Relaxed structures from a DFT study of Ga on B's site in BN (F-43m); neutral

They can include metastable forms, forms that only their symmetry keeps from distorting, and reference structures, such as a clean host or a free molecule. Many lattices were held, and may come from another functional.

A supercell with the defect (31 B, 1 Ga and 32 N atoms), relaxed in r2SCAN:
64
Lattice="0 7.2267 0 -7.2267 0 0 0 0 7.2267" pbc="T T T"
B -5.385 1.841 0.02
B -1.839 5.387 0.02
N -2.712 0.901 0.903
N -4.497 2.73 0.907
N -0.903 2.71 0.903
N -6.325 4.515 0.903
N -2.732 4.495 0.907
N -4.517 6.323 0.903
N -6.198 1.028 1.03
N -1.03 6.196 1.03
B -5.385 0.022 1.839
B -7.204 1.841 1.839
B -3.606 1.812 1.81
B -5.415 3.621 1.81
B -1.81 3.608 1.81
B -3.619 5.417 1.81
B -0.02 5.387 1.839
B -1.839 7.206 1.839
N -4.497 0.905 2.732
N -0.903 0.901 2.712
N -6.322 2.73 2.732
N -2.711 2.709 2.711
N -4.518 4.516 2.711
N -0.907 4.495 2.732
N -6.325 6.323 2.712
N -2.732 6.32 2.732
B -7.226 0.001 3.612
B -3.612 0.001 3.612
B -5.415 1.812 3.619
B -1.81 1.812 3.606
B -7.226 3.614 3.612
B -3.612 3.614 3.612
B -5.415 5.417 3.606
B -1.81 5.417 3.619
N -6.325 0.901 4.517
N -2.732 0.905 4.497
N -4.518 2.709 4.518
N -0.907 2.73 4.497
N -6.322 4.495 4.497
N -2.711 4.516 4.518
N -4.497 6.32 4.497
N -0.903 6.323 4.517
B -1.839 0.022 5.385
B -3.619 1.812 5.415
B -0.02 1.841 5.385
B -5.415 3.608 5.415
B -1.81 3.621 5.415
B -7.204 5.387 5.385
B -3.606 5.417 5.415
B -5.385 7.206 5.385
N -1.031 1.029 6.198
N -6.198 6.196 6.198
N -4.517 0.901 6.325
N -6.325 2.71 6.325
N -2.732 2.73 6.322
N -4.497 4.495 6.322
N -0.903 4.515 6.325
N -2.712 6.323 6.325
Ga -7.226 0.001 7.225
B -3.612 0.001 7.226
B -1.839 1.841 7.204
B -7.226 3.614 7.226
B -3.612 3.614 7.226
B -5.385 5.387 7.204

A supercell with the defect (107 B, 1 Ga and 108 N atoms), relaxed in r2SCAN:
216
Lattice="0 10.84 0 -10.84 0 0 0 0 10.84" pbc="T T T"
B -7.223 0 0
B -3.617 0 0
Ga 0 0 0
B -8.995 1.845 0.022
B -5.42 1.809 0
B -7.213 3.627 0.003
B 0 3.617 0
B -9.031 5.42 0
B -5.42 5.42 0
B -1.809 5.42 0
B -3.627 7.213 0.003
B 0 7.223 0
B -5.42 9.031 0
B -1.845 8.995 0.022
N -6.321 0.905 0.905
N -2.715 0.902 0.902
N -8.099 2.741 0.908
N -4.519 2.713 0.905
N -0.902 2.714 0.902
N -9.935 4.519 0.905
N -6.317 4.523 0.905
N -2.713 4.519 0.905
N -8.127 6.321 0.905
N -4.524 6.317 0.905
N -0.905 6.321 0.905
N -9.938 8.125 0.902
N -6.321 8.127 0.905
N -2.741 8.099 0.908
N -8.126 9.938 0.902
N -4.519 9.935 0.905
N -9.807 1.033 1.033
N -1.034 9.806 1.034
B -8.994 0.022 1.845
B -5.42 0 1.809
B -10.818 1.846 1.845
B -7.212 1.815 1.815
B -3.616 1.808 1.808
B -9.025 3.628 1.815
B -5.418 3.617 1.809
B -1.808 3.616 1.808
B -7.223 5.422 1.809
B -3.617 5.418 1.809
B 0 5.42 1.809
B -9.032 7.224 1.808
B -5.422 7.224 1.809
B -1.815 7.212 1.815
B -7.224 9.032 1.808
B -3.628 9.025 1.815
B -0.022 8.995 1.845
B -1.845 10.818 1.845
N -8.099 0.908 2.741
N -4.519 0.904 2.713
N -0.902 0.902 2.715
N -9.932 2.741 2.741
N -6.317 2.715 2.715
N -2.71 2.71 2.71
N -8.125 4.523 2.715
N -4.517 4.517 2.712
N -0.905 4.519 2.713
N -9.936 6.321 2.713
N -6.323 6.323 2.712
N -2.715 6.317 2.715
N -8.13 8.13 2.71
N -4.523 8.125 2.715
N -0.908 8.099 2.741
N -9.938 9.938 2.715
N -6.321 9.935 2.713
N -2.741 9.932 2.741
B -7.213 0.003 3.627
B 0 0 3.617
B -9.025 1.815 3.628
B -5.418 1.809 3.616
B -1.808 1.808 3.616
B -10.837 3.627 3.627
B -7.223 3.617 3.617
B -3.614 3.614 3.614
B -9.031 5.422 3.616
B -5.42 5.42 3.615
B -1.809 5.418 3.617
B -7.226 7.226 3.614
B -3.617 7.223 3.617
B -0.003 7.213 3.627
B -9.032 9.032 3.616
B -5.422 9.031 3.617
B -1.815 9.025 3.628
B -3.627 10.837 3.627
N -9.935 0.905 4.519
N -6.317 0.905 4.524
N -2.713 0.904 4.519
N -8.125 2.715 4.523
N -4.517 2.712 4.517
N -0.905 2.713 4.519
N -9.935 4.523 4.524
N -6.322 4.518 4.518
N -2.712 4.517 4.517
N -8.128 6.323 4.517
N -4.518 6.322 4.518
N -0.905 6.317 4.523
N -9.936 8.127 4.519
N -6.323 8.128 4.517
N -2.715 8.125 4.523
N -8.127 9.935 4.519
N -4.524 9.935 4.523
N -0.905 9.935 4.519
B -9.031 0 5.42
B -5.42 0 5.42
B -1.809 0 5.42
B -7.223 1.809 5.422
B -3.616 1.809 5.418
B 0 1.809 5.42
B -9.031 3.617 5.422
B -5.42 3.615 5.42
B -1.809 3.617 5.418
B -7.225 5.42 5.42
B -3.615 5.42 5.42
B 0 5.42 5.42
B -9.031 7.224 5.418
B -5.42 7.225 5.42
B -1.809 7.224 5.422
B -7.223 9.031 5.418
B -3.617 9.031 5.422
B 0 9.031 5.42
N -8.127 0.904 6.321
N -4.524 0.905 6.317
N -0.905 0.905 6.321
N -9.936 2.713 6.321
N -6.323 2.712 6.323
N -2.715 2.715 6.317
N -8.128 4.517 6.323
N -4.518 4.518 6.322
N -0.905 4.523 6.317
N -9.935 6.317 6.317
N -6.322 6.322 6.322
N -2.712 6.323 6.323
N -8.125 8.125 6.317
N -4.517 8.128 6.323
N -0.905 8.127 6.321
N -9.935 9.935 6.321
N -6.317 9.935 6.317
N -2.713 9.935 6.321
B -3.627 0.003 7.213
B 0 0 7.223
B -9.032 1.808 7.224
B -5.422 1.809 7.223
B -1.815 1.815 7.212
B -7.226 3.614 7.226
B -3.617 3.617 7.223
B -0.003 3.627 7.213
B -9.031 5.418 7.223
B -5.42 5.42 7.225
B -1.809 5.422 7.223
B -10.837 7.213 7.213
B -7.223 7.223 7.223
B -3.614 7.226 7.226
B -9.025 9.025 7.212
B -5.418 9.031 7.223
B -1.808 9.032 7.224
B -7.213 10.837 7.213
N -9.938 0.902 8.126
N -6.321 0.904 8.127
N -2.741 0.908 8.099
N -8.13 2.71 8.13
N -4.523 2.715 8.125
N -0.908 2.741 8.099
N -9.936 4.519 8.127
N -6.323 4.517 8.128
N -2.715 4.523 8.125
N -8.125 6.317 8.125
N -4.517 6.323 8.128
N -0.905 6.321 8.127
N -9.932 8.099 8.099
N -6.317 8.125 8.125
N -2.71 8.13 8.13
N -8.099 9.932 8.099
N -4.519 9.935 8.127
N -0.902 9.938 8.126
B -5.42 0 9.031
B -1.845 0.022 8.994
B -7.224 1.808 9.032
B -3.628 1.815 9.025
B -0.022 1.845 8.995
B -9.032 3.616 9.032
B -5.422 3.617 9.031
B -1.815 3.628 9.025
B -7.223 5.418 9.031
B -3.616 5.422 9.031
B 0 5.42 9.031
B -9.025 7.212 9.025
B -5.418 7.224 9.031
B -1.808 7.224 9.032
B -10.818 8.995 8.994
B -7.212 9.025 9.025
B -3.616 9.032 9.032
B -8.995 10.818 8.995
N -1.033 1.033 9.807
N -9.807 9.807 9.807
N -8.126 0.902 9.938
N -4.519 0.905 9.935
N -9.938 2.714 9.938
N -6.321 2.713 9.936
N -2.741 2.741 9.932
N -8.127 4.519 9.936
N -4.524 4.523 9.935
N -0.905 4.519 9.935
N -9.935 6.321 9.935
N -6.317 6.317 9.935
N -2.713 6.321 9.936
N -8.099 8.099 9.932
N -4.519 8.127 9.936
N -0.902 8.125 9.938
N -6.321 9.935 9.935
N -2.715 9.938 9.938
B -1.845 1.846 10.818
B -3.627 3.627 10.837
B -7.213 7.213 10.837
B -8.994 8.995 10.818

A supercell with the defect (31 B, 1 Ga and 32 N atoms), relaxed in HSE06 with r2SCAN's correction to the forces for the k-mesh:
64
Lattice="0 7.1949 0 -7.1949 0 0 0 0 7.1949" pbc="T T T"
B -5.361 1.834 0.019
B -1.832 5.363 0.019
N -2.7 0.897 0.899
N -4.476 2.718 0.903
N -0.899 2.698 0.899
N -6.297 4.495 0.899
N -2.72 4.475 0.903
N -4.497 6.296 0.899
N -6.17 1.025 1.026
N -1.026 6.168 1.026
B -5.361 0.021 1.832
B -7.174 1.834 1.832
B -3.59 1.804 1.802
B -5.391 3.605 1.802
B -1.802 3.592 1.802
B -3.603 5.393 1.802
B -0.019 5.363 1.832
B -1.832 7.175 1.832
N -4.477 0.901 2.72
N -0.899 0.897 2.7
N -6.294 2.718 2.72
N -2.699 2.697 2.699
N -4.498 4.496 2.699
N -0.903 4.475 2.72
N -6.297 6.296 2.7
N -2.72 6.292 2.72
B -7.194 0.001 3.597
B -3.596 0.001 3.596
B -5.391 1.804 3.603
B -1.802 1.804 3.59
B -7.194 3.598 3.596
B -3.596 3.598 3.596
B -5.391 5.393 3.59
B -1.802 5.393 3.603
N -6.297 0.897 4.497
N -2.72 0.901 4.477
N -4.498 2.697 4.498
N -0.903 2.718 4.476
N -6.294 4.475 4.477
N -2.699 4.496 4.498
N -4.476 6.292 4.476
N -0.899 6.296 4.497
B -1.832 0.021 5.361
B -3.603 1.804 5.391
B -0.019 1.834 5.361
B -5.391 3.592 5.391
B -1.802 3.605 5.391
B -7.174 5.363 5.361
B -3.59 5.393 5.391
B -5.361 7.175 5.361
N -1.027 1.025 6.17
N -6.17 6.168 6.17
N -4.497 0.897 6.297
N -6.297 2.698 6.297
N -2.72 2.718 6.294
N -4.477 4.475 6.294
N -0.899 4.495 6.297
N -2.7 6.296 6.297
Ga -7.194 0.001 7.194
B -3.597 0.001 7.194
B -1.832 1.834 7.174
B -7.194 3.598 7.194
B -3.596 3.598 7.194
B -5.361 5.363 7.174

A supercell with the defect (31 B, 1 Ga and 32 N atoms), relaxed in PBEsol with r2SCAN's correction to the forces for the k-mesh:
64
Lattice="0 7.2134 0 -7.2134 0 0 0 0 7.2134" pbc="T T T"
B -5.375 1.838 0.018
B -1.836 5.377 0.018
N -2.707 0.9 0.902
N -4.488 2.725 0.905
N -0.902 2.705 0.902
N -6.314 4.507 0.902
N -2.727 4.486 0.905
N -4.509 6.312 0.902
N -6.186 1.027 1.029
N -1.03 6.184 1.03
B -5.375 0.02 1.836
B -7.193 1.838 1.836
B -3.6 1.808 1.806
B -5.405 3.614 1.806
B -1.806 3.602 1.806
B -3.612 5.407 1.806
B -0.018 5.377 1.836
B -1.836 7.195 1.836
N -4.488 0.903 2.727
N -0.902 0.9 2.707
N -6.31 2.725 2.727
N -2.706 2.704 2.706
N -4.509 4.507 2.706
N -0.905 4.486 2.727
N -6.314 6.312 2.707
N -2.727 6.308 2.727
B -7.212 0.001 3.606
B -3.606 0.001 3.606
B -5.405 1.808 3.612
B -1.806 1.808 3.6
B -7.212 3.608 3.606
B -3.606 3.608 3.606
B -5.405 5.407 3.6
B -1.806 5.407 3.612
N -6.314 0.9 4.509
N -2.727 0.903 4.488
N -4.509 2.704 4.509
N -0.905 2.725 4.488
N -6.31 4.486 4.488
N -2.706 4.507 4.509
N -4.488 6.308 4.488
N -0.902 6.312 4.509
B -1.836 0.02 5.375
B -3.612 1.808 5.405
B -0.018 1.838 5.375
B -5.405 3.602 5.405
B -1.806 3.614 5.405
B -7.193 5.377 5.375
B -3.6 5.407 5.405
B -5.375 7.195 5.375
N -1.029 1.028 6.186
N -6.186 6.184 6.186
N -4.509 0.9 6.314
N -6.314 2.705 6.314
N -2.727 2.725 6.31
N -4.488 4.486 6.31
N -0.902 4.507 6.314
N -2.707 6.312 6.314
Ga -7.213 0.001 7.212
B -3.606 0.001 7.212
B -1.836 1.838 7.193
B -7.212 3.608 7.212
B -3.606 3.608 7.212
B -5.375 5.377 7.193
